Computed properties of Ir5GaAl4 (P4/mmm)

Ir5GaAl4 was modelled from Co5GaAl4 (P4/mmm) by replacing Co by Ir.

Our DFT code relaxed the cell in r2SCAN, with our DFT code's soft PAW datasets, plane waves to 500 eV, Gaussian smearing of 0.1 eV. That geometry also served for RPA@r2SCAN (VASP). A copy was also relaxed with the hybrid HSE06 (our DFT code) and PBEsol (our DFT code).

Computing times, on virtual CPUs of a shared AMD EPYC server
Method | k-points | One run
r2SCAN (our DFT code) | 11×11×2 | 46 s on 1 CPU
r2SCAN (VASP) | 11×11×2 | not given
PBEsol (our DFT code) | 11×11×2 | 28 s on 1 CPU
LAK (VASP) | 11×11×2 | not given
HSE06 (our DFT code) | 10×10×2 | 91 s on 4 CPUs
RPA@r2SCAN (VASP) | n/a | not given
One run is the wall time to compute the 10-atom cell from scratch, at fixed geometry with those k-points, plus any analysis of its bands, orbitals and charges, which differs between methods. The RPA's time for a cell covers about twenty starts of its program, on the primitive cell and several k-meshes, which count as one run.

The RPA's numerical error is about 5 meV per atom in a crystal with a clear gap and 15 in one without, or at times three times that, so it doesn't resolve smaller differences. HSE06 tends to make a metal's bands too wide and its moments too large, so a GGA is often nearer to measurement. The density of states is a broadened average over interpolated bands, and can be 20% or more from the value at the Fermi level itself.

The crystal is tetragonal (P4/mmm). Its primitive cell in POSCAR format:
Ir5GaAl4
1.0
3.0032 0 0
0 3.0032 0
0 0 14.958
Al Ir Ga
4 5 1
Direct
0.5 0.5 0.0997
0.5 0.5 0.9003
0.5 0.5 0.2988
0.5 0.5 0.7012
0 0 0
0 0 0.1993
0 0 0.8007
0 0 0.3986
0 0 0.6014
0.5 0.5 0.5

Property | r2SCAN | HSE06 | PBEsol | RPA@r2SCAN
Formation energy (eV/atom) | −0.911 | −1.042 | −0.817 | −0.870
Volume per atom (Å³) | 13.49 | 13.39 | 13.44 | n/a
Bulk modulus (GPa) | 250 | 256 | 246 | n/a
Density of states at E_F (states/eV per atom) | 0.31 | 0.17 | 0.35 | n/a
Shear modulus (GPa) | 106 | 125 | 95 | n/a
Debye temperature from elasticity (K) | 384 | 416 | 365 | n/a
Highest phonon at Γ (cm⁻¹) | n/a | 451 | 428 | n/a

It has no band gap in r2SCAN, and the states at the Fermi level are mainly Ir d. It has none in HSE06 either.

At 0 K, PBEsol finds no imaginary vibration at the zone centre.